Relaxed structures: YAl2N3

In YAl2N3, one N atom in 12 (next to 3 Al and 3 Y) was replaced by C or O. All runs used one cell of 24 atoms, in which the atoms and the lattice relaxed.

C substituting for N (next to 3 Al and 3 Y) in YAl2N3 (P21/m), 1 in 12, relaxed in r2SCAN:
24
Lattice="0 -6.0985 0 5.6691 -3.0492 -0.1139 -0.1607 3.0492 7.5804" pbc="T T T"
Al 3.968 -6.861 0.111
Al 3.951 -3.812 0.121
N 2.341 -6.861 1.146
N 4.783 -5.344 1.113
N 2.283 -3.812 1.086
N 4.783 -2.279 1.113
Y 0.406 -3.812 2.368
Y 0.37 -0.762 2.354
Al 3.202 -5.377 2.508
Al 3.202 -2.246 2.508
C 3.984 -3.812 3.685
N 3.957 -0.762 3.672
N 1.532 -5.34 3.795
N 1.532 -2.283 3.795
Al 2.286 -3.812 4.919
Al 2.258 -0.762 4.895
Y 5.097 -5.346 5.134
Y 5.097 -2.277 5.134
N 0.786 -3.812 6.345
N 0.754 -0.762 6.314
N 3.211 -2.27 6.396
N 3.211 0.746 6.396
Al 1.554 -2.271 7.345
Al 1.554 0.746 7.345

C substituting for N (next to 3 Al and 3 Y) in YAl2N3 (P21/m), 1 in 12, relaxed in PBEsol:
24
Lattice="0 -6.1185 0 5.5384 -3.0592 -0.084 -0.1171 3.0592 7.5749" pbc="T T T"
Al 3.95 -6.883 0.076
Al 3.924 -3.824 0.086
N 4.78 -5.363 1.07
N 2.281 -3.824 1.116
N 4.78 -2.286 1.07
N 2.336 -6.883 1.168
Y 0.418 -3.824 2.395
Y 0.385 -0.765 2.365
Al 3.157 -5.394 2.508
Al 3.157 -2.255 2.508
C 3.906 -3.824 3.682
N 3.912 -0.765 3.672
N 1.496 -5.362 3.819
N 1.496 -2.286 3.819
Al 2.233 -0.765 4.945
Al 2.261 -3.824 4.995
Y 5.002 -5.365 5.128
Y 5.002 -2.283 5.128
N 0.712 -3.824 6.394
N 3.118 -2.277 6.38
N 0.677 -0.765 6.366
N 3.118 0.748 6.38
Al 1.476 -2.275 7.411
Al 1.476 0.746 7.411

O substituting for N (next to 3 Al and 3 Y) in YAl2N3 (P21/m), 1 in 12, relaxed in r2SCAN:
24
Lattice="0 -6.0289 0 5.6866 -3.0145 -0.0995 -0.1444 3.0145 7.4662" pbc="T T T"
Al 3.995 -6.783 0.101
Al 4.002 -3.768 0.119
N 2.347 -6.783 1.132
N 4.772 -5.268 1.112
N 2.364 -3.768 1.135
N 4.772 -2.268 1.112
Y 0.402 -3.768 2.339
Y 0.423 -0.754 2.332
Al 3.198 -5.32 2.456
Al 3.198 -2.216 2.456
O 3.959 -3.768 3.578
N 3.984 -0.754 3.601
N 1.59 -5.266 3.762
N 1.59 -2.27 3.762
Al 2.243 -3.768 4.913
Al 2.328 -0.754 4.854
Y 5.152 -5.28 5.033
Y 5.152 -2.256 5.033
N 3.203 -5.245 6.235
N 3.203 -2.291 6.235
N 0.742 -3.768 6.295
N 0.761 -0.754 6.296
Al 1.564 -2.251 7.253
Al 1.564 0.744 7.253

O substituting for N (next to 3 Al and 3 Y) in YAl2N3 (P21/m), 1 in 12, relaxed in PBEsol:
24
Lattice="0 -6.0414 0 5.5774 -3.0207 -0.0646 -0.0957 3.0207 7.4676" pbc="T T T"
Al 3.984 -6.797 0.08
Al 3.986 -3.776 0.097
N 2.333 -6.797 1.149
N 4.756 -5.279 1.102
N 4.756 -2.272 1.102
N 2.357 -3.776 1.161
Y 0.412 -3.776 2.364
Y 0.429 -0.755 2.358
Al 3.16 -5.331 2.455
Al 3.16 -2.221 2.455
O 3.931 -3.776 3.599
N 3.948 -0.755 3.616
N 1.569 -5.277 3.784
N 1.569 -2.275 3.784
Al 2.314 -0.755 4.892
Y 5.084 -5.29 5.046
Al 2.228 -3.776 4.951
Y 5.084 -2.262 5.046
N 3.147 -2.292 6.242
N 3.147 0.781 6.242
N 0.688 -3.776 6.339
N 0.701 -0.755 6.35
Al 1.518 -2.258 7.311
Al 1.518 0.748 7.311

O substituting for N (next to 3 Al and 3 Y) in YAl2N3 (P21/m), 1 in 12, relaxed in r2SCAN+SOC:
24
Lattice="0 -6.029 0 5.686 -3.0145 -0.099 -0.1437 3.0145 7.4672" pbc="T T T"
Al 3.995 -6.783 0.101
Al 4.002 -3.768 0.119
N 2.347 -6.783 1.132
N 4.772 -5.268 1.112
N 2.364 -3.768 1.135
N 4.772 -2.268 1.112
Y 0.402 -3.768 2.34
Y 0.424 -0.754 2.332
Al 3.198 -5.32 2.457
Al 3.198 -2.216 2.457
O 3.958 -3.768 3.579
N 3.984 -0.754 3.601
N 1.59 -5.266 3.763
N 1.59 -2.27 3.763
Al 2.243 -3.768 4.914
Al 2.328 -0.754 4.854
Y 5.152 -5.28 5.035
Y 5.152 -2.256 5.035
N 3.203 -5.245 6.237
N 3.203 -2.291 6.237
N 0.742 -3.768 6.297
N 0.761 -0.754 6.298
Al 1.564 -2.251 7.255
Al 1.564 0.744 7.255
